Relaxed structures: Ti3Nb3Ge2Si

In Ti3Nb3Ge2Si, every Ti atom was replaced by V, Zr or Hf. Each began in the structure of Ti3Nb3Ge2Si, and the atoms and the lattice relaxed within its symmetry.

Ti3Nb3Ge2Si (P-62m), relaxed in LDA (VASP):
{"group": "P-62m", "cell": {"a": 6.772, "c": 3.55}, "sites": [["Ge", "2c", "1/3", "2/3", 0], ["Nb", "3g", 0, 0.4106, 0.5], ["Si", "1b", 0, 0, 0.5], ["Ti", "3f", 0, 0.7496, 0]]}

Ti3Nb3Ge2Si (P-62m), relaxed in mBEEF (VASP):
{"group": "P-62m", "cell": {"a": 6.817, "c": 3.567}, "sites": [["Ge", "2c", "1/3", "2/3", 0], ["Nb", "3g", 0, 0.4125, 0.5], ["Si", "1b", 0, 0, 0.5], ["Ti", "3f", 0, 0.7492, 0]]}

Ti3Nb3Ge2Si (P-62m), relaxed in rSCAN (VASP):
{"group": "P-62m", "cell": {"a": 6.841, "c": 3.614}, "sites": [["Ge", "2c", "1/3", "2/3", 0], ["Nb", "3g", 0, 0.4109, 0.5], ["Si", "1b", 0, 0, 0.5], ["Ti", "3f", 0, 0.7505, 0]]}

V3Nb3Ge2Si (P-62m), spin-polarized, relaxed in LDA (VASP) (doubtful):
{"group": "P-62m", "cell": {"a": 6.735, "c": 3.355}, "sites": [["Ge", "2c", "1/3", "2/3", 0], ["Nb", "3g", 0, 0.3999, 0.5], ["Si", "1b", 0, 0, 0.5], ["V", "3f", 0, 0.7475, 0]]}

Zr3Nb3Ge2Si (P-62m), relaxed in PBEsol (GPAW):
{"group": "P-62m", "cell": {"a": 7.194, "c": 3.612}, "sites": [["Ge", "2c", "1/3", "2/3", 0], ["Nb", "3g", 0, 0.4114, 0.5], ["Si", "1b", 0, 0, 0.5], ["Zr", "3f", 0, 0.7399, 0]]}

Zr3Nb3Ge2Si (P-62m), relaxed in LDA (VASP):
{"group": "P-62m", "cell": {"a": 7.166, "c": 3.6}, "sites": [["Ge", "2c", "1/3", "2/3", 0], ["Nb", "3g", 0, 0.4116, 0.5], ["Si", "1b", 0, 0, 0.5], ["Zr", "3f", 0, 0.7398, 0]]}

Hf3Nb3Ge2Si (P-62m), relaxed in PBEsol (GPAW):
{"group": "P-62m", "cell": {"a": 7.129, "c": 3.616}, "sites": [["Ge", "2c", "1/3", "2/3", 0], ["Hf", "3f", 0, 0.7421, 0], ["Nb", "3g", 0, 0.4113, 0.5], ["Si", "1b", 0, 0, 0.5]]}

Hf3Nb3Ge2Si (P-62m), relaxed in LDA (VASP):
{"group": "P-62m", "cell": {"a": 7.081, "c": 3.6}, "sites": [["Ge", "2c", "1/3", "2/3", 0], ["Hf", "3f", 0, 0.7423, 0], ["Nb", "3g", 0, 0.4112, 0.5], ["Si", "1b", 0, 0, 0.5]]}

Hf3Nb3Ge2Si (P-62m), relaxed in mBEEF (VASP):
{"group": "P-62m", "cell": {"a": 7.087, "c": 3.632}, "sites": [["Ge", "2c", "1/3", "2/3", 0], ["Hf", "3f", 0, 0.7429, 0], ["Nb", "3g", 0, 0.4133, 0.5], ["Si", "1b", 0, 0, 0.5]]}

Hf3Nb3Ge2Si (P-62m), relaxed in rSCAN (VASP):
{"group": "P-62m", "cell": {"a": 7.145, "c": 3.67}, "sites": [["Ge", "2c", "1/3", "2/3", 0], ["Hf", "3f", 0, 0.7436, 0], ["Nb", "3g", 0, 0.412, 0.5], ["Si", "1b", 0, 0, 0.5]]}

Hf3Nb3Ge2Si (P-62m), held on the lattice of Ti3Nb3Ge2Si, relaxed in r2SCAN (VASP):
{"group": "P-62m", "cell": {"a": 6.84, "c": 3.607}, "sites": [["Ge", "2c", "1/3", "2/3", 0], ["Hf", "3f", 0, 0.7446, 0], ["Nb", "3g", 0, 0.4116, 0.5], ["Si", "1b", 0, 0, 0.5]]}

Hf3Nb3Ge2Si (P-62m), held on the lattice of Ti3Nb3Ge2Si, relaxed in PBEsol (GPAW):
{"group": "P-62m", "cell": {"a": 6.807, "c": 3.563}, "sites": [["Ge", "2c", "1/3", "2/3", 0], ["Hf", "3f", 0, 0.7435, 0], ["Nb", "3g", 0, 0.4112, 0.5], ["Si", "1b", 0, 0, 0.5]]}

Hf3Nb3Ge2Si (P-62m), held on the lattice of Ti3Nb3Ge2Si, relaxed in LDA (VASP):
{"group": "P-62m", "cell": {"a": 6.772, "c": 3.55}, "sites": [["Ge", "2c", "1/3", "2/3", 0], ["Hf", "3f", 0, 0.7439, 0], ["Nb", "3g", 0, 0.4111, 0.5], ["Si", "1b", 0, 0, 0.5]]}
